Orthorhombic WSnSi from first principles

This crystal was built from WGeSi (Cmcm; itself made from WSi2 by substitution) by replacing Ge by Sn.

VASP relaxed the cell in LDA, with PBE PAW potentials (Si, Sn_d, W_sv), a 500 eV cutoff, Gaussian smearing of 0.1 eV. A copy was also relaxed with the machine-learned potential MACE-MPA-0.

Computing times, on virtual CPUs of a shared server
Method | k-points | One run
LDA (VASP) | 9×9×8 | 2.5 min on 1 CPU
MACE-MPA-0 | n/a | under 1 s on 1 CPU
One run is the wall time to compute the 6-atom cell from scratch, at fixed geometry with those k-points, plus any analysis of its bands, orbitals and charges, which differs between methods.

The density of states is a broadened average over interpolated bands, and can be 20% or more from the value at the Fermi level itself. The orbitals' densities at the program's own Fermi level add up to more than the LDA density of states. Two such values in three are over 10% too low, and some by half.

The crystal is orthorhombic (Cmcm). Its primitive cell in JSON:
{"lattice_angstrom": [[2.4143, -4.1896, 0.0], [2.4143, 4.1896, 0.0], [0.0, 0.0, 4.7772]], "species": ["Si", "Si", "Sn", "Sn", "W", "W"], "fractional": [[0.0891, 0.9109, 0.75], [0.9109, 0.0891, 0.25], [0.4137, 0.5863, 0.75], [0.5863, 0.4137, 0.25], [0.7606, 0.2394, 0.75], [0.2394, 0.7606, 0.25]]}

Formation energy (eV/atom): LDA gives 0.122, MACE-MPA-0 gives 0.274
Volume per atom (Å³): LDA gives 16.11, MACE-MPA-0 gives 16.31
Bulk modulus (GPa): MACE-MPA-0 gives 168
Density of states at E_F (states/eV per atom): LDA gives 0.15

It has no band gap in LDA, and the states at the Fermi level are mainly W d.

At 0 K, MACE-MPA-0 finds no imaginary vibration in a supercell of 48 atoms. In LDA it is unstable against its elements.